Computed properties of Mg2ZnCd2O5 (Imm2)

Mg2ZnCd2O5 was derived from Mg2Zn3O5 (Imm2; itself made from ZnO by substitution) by replacing 66.7% of the Zn by Cd in an ordered pattern.

r2SCAN: meta-GGA DFT (our DFT code), gave the structure
HSE06: hybrid DFT (our DFT code), relaxed for itself
PBEsol: plane-wave DFT (our DFT code), relaxed for itself

Computing times, on virtual CPUs of a shared AMD EPYC server
Method | k-points | One run
r2SCAN (our DFT code) | 7×7×7 | 2.2 min on 1 CPU
PBEsol (our DFT code) | 7×7×7 | 75 s on 1 CPU
r2SCAN+D3(BJ)-ATM (our DFT code) | 7×7×7 | 63 s on 1 CPU
MS-PBEl (VASP) | 7×7×7 | not given
HSE06 (our DFT code) | 5×5×5 | 1.8 min on 2 CPUs
One run is the wall time to compute the 10-atom cell from scratch, at fixed geometry with those k-points, plus any analysis of its bands, orbitals and charges, which differs between methods. Semilocal runs correct the energies, forces and stresses of HSE06 (our DFT code) for a coarse k-mesh, and a single run's time leaves them out.

The HSE06 k-mesh is coarse, which can put its gap about 0.05 eV off.

The crystal is orthorhombic (Imm2). Its primitive cell in extended XYZ format, in Å:
10
Lattice="-3.3248 0 0 0 0 -4.8075 1.6624 -8.3944 -2.4037" pbc="T T T"
O -1.662 -6.699 -6.211
O -1.662 0 -1.08
O 0 -1.695 -3.807
O -1.662 -3.536 -1.086
O 0 -4.859 -3.489
Mg 0 -3.388 -4.813
Mg -1.662 -5.007 -2.409
Cd 0 -6.647 -4.784
Cd -1.662 -1.748 -2.38
Zn 0 0 -4.795

Mg has 4 O at 1.97 to 1.99 Å; Zn has 4 O at 1.96 to 1.99 Å; Cd has 4 O at 2.18 to 2.21 Å.

Property | Method and value
Band gap (eV) | r2SCAN gives 1.14, HSE06 gives 2.21, PBEsol gives 0.65
Formation energy (eV/atom) | r2SCAN gives −1.914, HSE06 gives −1.771, PBEsol gives −1.740
Volume per atom (Å³) | r2SCAN gives 13.42, HSE06 gives 13.46, PBEsol gives 13.38
Bulk modulus (GPa) | HSE06 gives 119, PBEsol gives 116
Harmonic-mean electron mass (m_e) | r2SCAN gives 0.239, HSE06 gives 0.280, PBEsol gives 0.182
Harmonic-mean hole mass (m_e) | r2SCAN gives 1.27, HSE06 gives 1.23, PBEsol gives 1.22

In r2SCAN the gap is nearly direct; the valence edge is mainly O p; the conduction edge is mainly Cd s and O s.

At 0 K, r2SCAN finds no imaginary vibration at the zone centre.